Computed properties of AuZn5 (Amm2)

AuZn5 was modelled from AgZn5 (Cmmm) by replacing Ag by Au, then relaxing it anew from a structure of space group Amm2.

Method
r2SCAN: meta-GGA DFT (VASP), gave the structure
PET-MAD-S 1.6: machine-learned potential, relaxed for itself

Computing times, on virtual CPUs of a shared Intel Xeon server
Method | k-points | One run
r2SCAN (VASP) | 12×8×12 | 2.6 min on 8 CPUs
TPSS (VASP) | 12×8×12 | 3.7 min on 8 CPUs
HSE06 (VASP) | 10×8×10 | 70 min on 16 CPUs
PET-MAD-S 1.6 | n/a | under 1 s on 1 CPU
One run is the wall time to compute the 6-atom cell from scratch, at fixed geometry with those k-points, plus any analysis of its bands, orbitals and charges, which differs between methods. HSE06 (VASP) takes its exact exchange from every second k-point along each axis.

Optical values are for the mean permittivity over polarisations, from direct transitions, broadened by 0.1 eV or more, and lack excitons, local fields and phonons. They have a k-mesh of their own (20×14×20), which can leave them a few per cent off. Free electrons have Gaussian fillings of 0.2 eV here, and an assumed damping of 0.1 eV. In tests on known metals, the reflectance of orange or red light was typically 5 points off, but up to 30 in coloured ones such as copper and gold. In tests on known crystals, the index and extinction at 193 nm were typically 0.1 off, and at times 0.6. The density of states is a broadened average over interpolated bands, and can be 20% or more from the value at the Fermi level itself.

Properties
Property | Method and value
Formation energy (eV/atom) | r2SCAN gives −0.088, PET-MAD-S 1.6 gives −0.099
Volume per atom (Å³) | r2SCAN gives 14.69, PET-MAD-S 1.6 gives 14.76
Reflectance at 589 nm (%) | r2SCAN gives 69.4
Refractive index at 589 nm | r2SCAN gives 3.54
Extinction coefficient at 193 nm | r2SCAN gives 1.75
Bulk modulus (GPa) | PET-MAD-S 1.6 gives 89
Density of states at E_F (states/eV per atom) | r2SCAN gives 0.17

It has no band gap in r2SCAN, and the states at the Fermi level are mainly Zn p and Zn s. It has none in HSE06 either.

Stability
At 0 K, PET-MAD-S 1.6 finds no imaginary vibration in a supercell of 48 atoms. In r2SCAN another structure, of space group P-62m, lies 30 meV/atom lower.

Structure
data_AuZn5
_symmetry_space_group_name_H-M 'Amm2'
_symmetry_Int_Tables_number 38
_cell_length_a 4.268
_cell_length_b 2.867
_cell_length_c 14.402
_cell_angle_alpha 90
_cell_angle_beta 90
_cell_angle_gamma 90
loop_
_atom_site_label
_atom_site_fract_x
_atom_site_fract_y
_atom_site_fract_z
Zn1 0 0 0.6704
Zn2 0 0 0.3334
Zn3 0.5 0 0.8851
Zn4 0.5 0 0.5605
Zn5 0.5 0 0.2236
Au1 0 0 0.9994